Computed properties of AuAlSSe (Pmm2)

AuAlSSe was derived from AuInSSe (Pmm2; itself made from FeSe by substitution) by replacing In by Al.

VASP relaxed the cell in PBE+D3(BJ), with PBE PAW potentials (Al, S, Se, Au), a 450 eV cutoff, Gaussian smearing of 0.1 eV.

Computing times, on virtual CPUs of a shared server
Method | k-points | One run
PBE+D3(BJ) (VASP) | 9×9×8 | 2.4 min on 1 CPU
One run is the wall time to compute the 4-atom cell from scratch, at fixed geometry with those k-points, plus any analysis of its bands, orbitals and charges, which differs between methods.

A machine-learned potential finds that this structure, once disturbed, distorts and gains at least 143 meV per atom. The formation energy's elemental references include the S8 molecule.

Orthorhombic, Pmm2 (No. 25), with a = 3.909 Å, b = 4.014 Å, c = 5.267 Å
S 1b (0, 1/2, 0.706)
Se 1c (1/2, 0, 0.313)
Al 1d (1/2, 1/2, 0.996)
Au 1a (0, 0, 0.985)

Formation energy (eV/atom): PBE+D3(BJ) gives −0.303
Volume per atom (Å³): PBE+D3(BJ) gives 20.66

It has no band gap in PBE+D3(BJ).